Tetragonal Ni2CoAl4 from first principles

This crystal was built from Rh2CoAl4 (P4/mmm) by replacing Rh by Cu, then replacing Cu by Ni.

r2SCAN: meta-GGA DFT (our DFT code), gave the structure
PBEsol: plane-wave DFT (our DFT code), relaxed for itself
PBEsol+SOC: plane-wave DFT (VASP), at the r2SCAN geometry
MACE-MPA-0: machine-learned potential, relaxed for itself

Computing times, on virtual CPUs of a shared AMD EPYC server
Method | k-points | One run
r2SCAN (our DFT code) | 10×10×7 | 94 s on 1 CPU
PBEsol (our DFT code) | 10×10×7 | 57 s on 1 CPU
PBEsol+SOC (VASP) | 10×10×7 | not given
MS1 (VASP) | 10×10×7 | not given
r2SCAN+rVV10 (our DFT code) | 10×10×7 | 54 s on 1 CPU
MACE-MPA-0 | n/a | under 1 s on 1 CPU
PBEsol+DMFT (w2dynamics) | 10×10×8 | not given
One run is the wall time to compute the 7-atom cell from scratch, at fixed geometry with those k-points, plus any analysis of its bands, orbitals and charges, which differs between methods. DMFT's k-points and times are for primitive cells, which can have fewer atoms, and one run covers its bands and all the iterations of its loop.

r2SCAN tends to overstate a metal's moments. The density of states is a broadened average over interpolated bands, and can be 20% or more from the value at the Fermi level itself. The spins were started parallel, and another order may lie lower.

The crystal is tetragonal (P4/mmm). Its primitive cell in JSON:
{"lattice_angstrom": [[4.0301, 0.0, 0.0], [0.0, 4.0301, 0.0], [0.0, 0.0, 5.6368]], "species": ["Al", "Al", "Al", "Al", "Co", "Ni", "Ni"], "fractional": [[0.0, 0.5, 0.257], [0.0, 0.5, 0.743], [0.5, 0.0, 0.257], [0.5, 0.0, 0.743], [0.0, 0.0, 0.0], [0.0, 0.0, 0.5], [0.5, 0.5, 0.0]]}

At 0 K, PBEsol finds no imaginary vibration at the zone centre.

Property | r2SCAN | PBEsol | PBEsol+SOC | MACE-MPA-0
Formation energy (eV/atom) | −0.566 | −0.552 | n/a | −0.557
Spin moment per atom (μB) | 0.21 | 0.08 | 0.09 | n/a
Volume per atom (Å³) | 13.08 | 12.92 | n/a | 13.26
Bulk modulus (GPa) | 147 | 148 | n/a | 142
Density of states at E_F (states/eV per atom) | 0.31 | 0.61 | 0.60 | n/a
Shear modulus (GPa) | 90 | 72 | n/a | 74
Debye temperature from elasticity (K) | 586 | 527 | n/a | 534

It has no band gap in r2SCAN. Dynamical mean-field theory (PBEsol+DMFT in w2dynamics; U = 7.3 eV and J = 0.88 eV on Co d; U = 8.5 eV and J = 0.93 eV on Ni d) describes the paramagnet at 600 K. Such results depend on U and J. The paramagnet is a Fermi liquid. It has a mass enhancement of 1.4 and no large unscreened d moment.